Relaxed structures: HgS

Biaxial strain was applied to HgS in the (0001) plane. Positive strain is tensile. The atoms and the rest of the lattice relaxed, so that the only stress is the imposed one.

HgS (P3221), +1% biaxial strain in the (0001) plane, relaxed in r2SCAN+D3(BJ) (VASP) (doubtful: two programs disagree under rev-vdW-DF2):
{"group": "P3_221", "cell": {"a": 4.226, "c": 9.494}, "sites": [["Hg", "3a", 0, 0.2715, "1/3"], ["S", "3b", 0, 0.5135, "5/6"]]}

HgS (P3221), +1% biaxial strain in the (0001) plane, relaxed in rev-vdW-DF2 (Quantum ESPRESSO) (doubtful: two programs disagree under rev-vdW-DF2):
{"group": "P3_221", "cell": {"a": 4.263, "c": 9.51}, "sites": [["Hg", "3a", 0, 0.2716, "1/3"], ["S", "3b", 0, 0.5121, "5/6"]]}

HgS (P3221), +1% biaxial strain in the (0001) plane, relaxed in HSE06+D3(BJ) (VASP):
{"group": "P3_221", "cell": {"a": 4.151, "c": 9.369}, "sites": [["Hg", "3a", 0, 0.29, "1/3"], ["S", "3b", 0, 0.5019, "5/6"]]}

HgS (P3221), +2% biaxial strain in the (0001) plane, relaxed in r2SCAN+D3(BJ) (VASP) (doubtful: two programs disagree under rev-vdW-DF2):
{"group": "P3_221", "cell": {"a": 4.268, "c": 9.435}, "sites": [["Hg", "3a", 0, 0.2685, "1/3"], ["S", "3b", 0, 0.5168, "5/6"]]}

HgS (P3221), +2% biaxial strain in the (0001) plane, relaxed in rev-vdW-DF2 (Quantum ESPRESSO) (doubtful: two programs disagree under rev-vdW-DF2):
{"group": "P3_221", "cell": {"a": 4.305, "c": 9.452}, "sites": [["Hg", "3a", 0, 0.2684, "1/3"], ["S", "3b", 0, 0.5158, "5/6"]]}

HgS (P3221), +2% biaxial strain in the (0001) plane, relaxed in HSE06+D3(BJ) (VASP):
{"group": "P3_221", "cell": {"a": 4.193, "c": 9.317}, "sites": [["Hg", "3a", 0, 0.286, "1/3"], ["S", "3b", 0, 0.5056, "5/6"]]}

HgS (P3221), +3% biaxial strain in the (0001) plane, relaxed in r2SCAN+D3(BJ) (VASP) (doubtful: two programs disagree under rev-vdW-DF2):
{"group": "P3_221", "cell": {"a": 4.31, "c": 9.378}, "sites": [["Hg", "3a", 0, 0.2656, "1/3"], ["S", "3b", 0, 0.5202, "5/6"]]}

HgS (P3221), +3% biaxial strain in the (0001) plane, relaxed in rev-vdW-DF2 (Quantum ESPRESSO) (doubtful: two programs disagree under rev-vdW-DF2):
{"group": "P3_221", "cell": {"a": 4.347, "c": 9.397}, "sites": [["Hg", "3a", 0, 0.2654, "1/3"], ["S", "3b", 0, 0.5193, "5/6"]]}

HgS (P3221), +3% biaxial strain in the (0001) plane, relaxed in HSE06+D3(BJ) (VASP):
{"group": "P3_221", "cell": {"a": 4.234, "c": 9.266}, "sites": [["Hg", "3a", 0, 0.2819, "1/3"], ["S", "3b", 0, 0.5094, "5/6"]]}

HgS (P3221), +3% biaxial strain in the (0001) plane, other dimensions held, relaxed in r2SCAN+D3(BJ) (VASP) (doubtful: two programs disagree under rev-vdW-DF2):
{"group": "P3_221", "cell": {"a": 4.31, "c": 9.555}, "sites": [["Hg", "3a", 0, 0.2564, "1/3"], ["S", "3b", 0, 0.5273, "5/6"]]}

HgS (P3221), +3% biaxial strain in the (0001) plane, other dimensions held, relaxed in rev-vdW-DF2 (Quantum ESPRESSO) (doubtful: two programs disagree under rev-vdW-DF2):
{"group": "P3_221", "cell": {"a": 4.347, "c": 9.568}, "sites": [["Hg", "3a", 0, 0.2571, "1/3"], ["S", "3b", 0, 0.5262, "5/6"]]}

HgS (P3221), +3% biaxial strain in the (0001) plane, other dimensions held, relaxed in HSE06+D3(BJ) (VASP):
{"group": "P3_221", "cell": {"a": 4.234, "c": 9.421}, "sites": [["Hg", "3a", 0, 0.2733, "1/3"], ["S", "3b", 0, 0.5158, "5/6"]]}
